AsPF10 (P-1)

AsPF10 was derived from BiPF10 (P-1; itself made from BiF5 by substitution) by replacing Bi by As.

How was it computed?
PBE+D3(BJ): plane-wave DFT (GPAW), gave the structure
PBE0@PBE: hybrid DFT (GPAW), at the PBE+D3(BJ) geometry

Computing times, on virtual CPUs of a shared server
Method | k-points | One run
PBE+D3(BJ) (GPAW) | 6×6×4 | 3.8 min on 4 CPUs
PBE0@PBE (GPAW) | 3×3×2 | 3.4 min on 2 CPUs
One run is the wall time to compute the 12-atom cell from scratch, at fixed geometry with those k-points, plus any analysis of its bands, orbitals and charges, which differs between methods.

An atom moved by 1.3 Å as the cell relaxed, so its bonds may not be those that it was built with. The cell's proportions changed by 79% as it relaxed. A machine-learned potential finds that this structure, once disturbed, distorts and gains at least 51 meV per atom. The formation energy's elemental references include orthorhombic P.

Where are the atoms?
The crystal is triclinic (P-1). Its primitive cell in extended XYZ format, in Å:
12
Lattice="0.7576 -5.163 0.6783 -2.3078 -2.454 4.1891 -7.378 -6.2353 1.1391" pbc="T T T"
F -8.46 -8.027 4.56
F -6.343 -6.548 2.613
F -4.964 -8.393 3.771
F -1.918 -3.873 3.584
F -4.656 -6.078 4.499
F -3.964 -5.459 2.236
F -2.585 -7.305 3.393
F -0.469 -5.825 1.447
F -4.272 -7.774 1.508
F -7.01 -9.98 2.422
P 0 0 0
As -4.464 -6.926 3.003

What does the calculation predict?
Property | PBE+D3(BJ) | PBE0@PBE
Band gap (eV) | 4.05 | 7.28
Formation energy (eV/atom) | −2.180 | n/a
Volume per atom (Å³) | 13.43 | n/a
Harmonic-mean electron mass (m_e) | 1.547 | n/a

In PBE+D3(BJ) the gap is nearly direct; the valence edge is mainly F p; the conduction edge is mainly F p and As s. Local-orbital vdW-DF-C09 in the program SIESTA has no result, as its relaxation didn't settle in 14 steps.